Relaxed structures: BaAu3Si

One point defect at a time was put into BaAu3Si: Au vacancy (9-fold site); Ba interstitial; C interstitial. The perfect cell has 25 atoms. Its lattice was held, and the atoms relaxed.

A neutral Au vacancy (9-fold site) in BaAu3Si (I4mm), 25-atom cell, relaxed in r2SCAN:
{"group": "I4", "cell": {"a": 10.538, "c": 10.194}, "sites": [["Au", "4b", 0, 0.5, 0.3615], ["Au", "8c", 0.0908, 0.7013, 0.6823], ["Au", "8c", 0.1077, 0.2001, 0.8564], ["Au", "8c", 0.1182, 0.2308, 0.3724], ["Ba", "2a", 0, 0, 0.581], ["Ba", "8c", 0.0871, 0.7133, 0.1082], ["Si", "2a", 0, 0, 0.9287], ["Si", "8c", 0.0954, 0.7031, 0.4461]]}

A neutral Au vacancy (9-fold site) in BaAu3Si (I4mm), 25-atom cell, relaxed in PBEsol:
{"group": "I4", "cell": {"a": 10.424, "c": 10.054}, "sites": [["Au", "4b", 0, 0.5, 0.359], ["Au", "8c", 0.0883, 0.7019, 0.6841], ["Au", "8c", 0.1081, 0.2002, 0.8544], ["Au", "8c", 0.1182, 0.2322, 0.372], ["Ba", "2a", 0, 0, 0.5808], ["Ba", "8c", 0.0862, 0.714, 0.1085], ["Si", "2a", 0, 0, 0.9306], ["Si", "8c", 0.0958, 0.7035, 0.4473]]}

A neutral Ba interstitial in BaAu3Si (I4mm), 25-atom cell, relaxed in r2SCAN:
26
Lattice="-2.3563 7.069 5.097 -7.069 -2.3563 -5.097 -7.069 -2.3563 5.097" pbc="T T T"
Au -8.991 -2.53 -2.789
Au -7.113 -0.06 -2.238
Au -6.486 2.302 -0.795
Ba -9.613 -0.683 0.052
Ba -4.713 0 0.369
Si -11.843 2.24 1.563
Si -7.007 2.473 1.563
Si -7.109 -2.281 1.828
Si -2.316 2.281 1.828
Si -11.782 -2.356 2.061
Au -7.503 0.174 2.308
Au -9.425 2.356 2.37
Au -4.658 2.658 2.415
Au -11.412 0.051 2.564
Au -7.438 4.662 2.564
Au -9.382 -2.296 2.859
Au -4.713 0 3.542
Ba -2.356 4.713 4.03
Au -5.296 4.767 4.302
Au -9.461 0.123 4.488
Au -9.39 4.589 4.488
Ba -6.881 -1.674 5.149
Ba -6.609 2.051 5.114
Ba -12.242 2.662 5.114
Au -9.425 2.356 6.097
Au -7.124 4.411 7.512

A neutral Ba interstitial in BaAu3Si (I4mm), 25-atom cell, relaxed in PBEsol:
26
Lattice="-2.3308 6.9925 5.0268 -6.9925 -2.3308 -5.0268 -6.9925 -2.3308 5.0268" pbc="T T T"
Au -8.882 -2.507 -2.737
Au -7.017 -0.124 -2.188
Ba -9.323 2.331 -0.964
Ba -9.5 -0.704 0.027
Ba -4.662 0 0.35
Si -11.733 2.228 1.504
Si -6.914 2.434 1.504
Si -7.035 -2.256 1.834
Si -2.289 2.256 1.834
Si -11.654 -2.331 1.976
Au -7.434 0.176 2.289
Au -9.323 2.331 2.409
Au -4.61 2.645 2.394
Au -11.247 0.068 2.498
Au -7.4 4.594 2.498
Au -9.299 -2.206 2.839
Au -4.662 0 3.457
Au -13.393 -0.081 4.182
Au -5.253 4.743 4.182
Au -9.369 0.156 4.451
Au -9.278 4.506 4.451
Ba -6.538 2.033 5.037
Ba -12.109 2.628 5.037
Ba -6.816 -1.627 5.054
Au -9.323 2.331 6.082
Au -7.044 4.347 7.42

A neutral C interstitial in BaAu3Si (I4mm), 25-atom cell, relaxed in r2SCAN:
26
Lattice="-2.3563 7.069 5.097 -7.069 -2.3563 -5.097 -7.069 -2.3563 5.097" pbc="T T T"
Au -9.391 -2.306 -2.698
Au -7.112 0.161 -2.651
Au -6.986 -2.274 -1.036
Au -11.782 -2.356 -0.934
C -9.425 2.356 -0.721
Au -7.258 2.341 -0.648
Ba -14.063 -4.504 0.112
Ba -9.501 -0.209 0.112
Ba -4.713 0 0.092
Si -2.364 2.387 1.413
Si -11.782 -2.356 1.606
Si -11.834 2.352 1.732
Si -7.017 2.361 1.732
Au -9.383 -2.517 2.446
Au -7.103 -0.05 2.399
Au -4.644 2.502 2.445
Au -9.425 2.356 2.46
Au -12.12 -0.04 2.567
Au -6.731 4.753 2.567
Au -9.508 -0.082 4.061
Au -4.524 4.728 4.449
Ba -7.098 2.344 5.043
Ba -11.752 2.369 5.043
Si -9.418 4.682 6.51
Au -9.425 2.356 7.428
Au -7.138 4.567 7.541

A neutral C interstitial in BaAu3Si (I4mm), 25-atom cell, relaxed in PBEsol:
26
Lattice="-2.3308 6.9925 5.0268 -6.9925 -2.3308 -5.0268 -6.9925 -2.3308 5.0268" pbc="T T T"
Au -9.276 -2.272 -2.648
Au -7.034 0.174 -2.586
Au -6.892 -2.268 -1.059
Au -11.654 -2.331 -0.977
Au -7.157 2.326 -0.682
C -9.323 2.331 -0.571
Ba -13.918 -4.43 0.109
Ba -9.39 -0.232 0.109
Ba -4.662 0 0.09
Si -2.335 2.375 1.379
Si -11.654 -2.331 1.537
Si -11.717 2.328 1.688
Si -6.929 2.333 1.688
Au -9.282 -2.504 2.44
Au -7.04 -0.059 2.379
Au -9.323 2.331 2.388
Au -4.584 2.477 2.442
Au -11.957 -0.042 2.532
Au -6.69 4.704 2.532
Au -9.424 -0.063 3.968
Au -4.497 4.667 4.345
Ba -11.608 2.348 4.976
Ba -7.038 2.314 4.976
Si -9.319 4.618 6.405
Au -9.323 2.331 7.412
Au -7.07 4.516 7.469
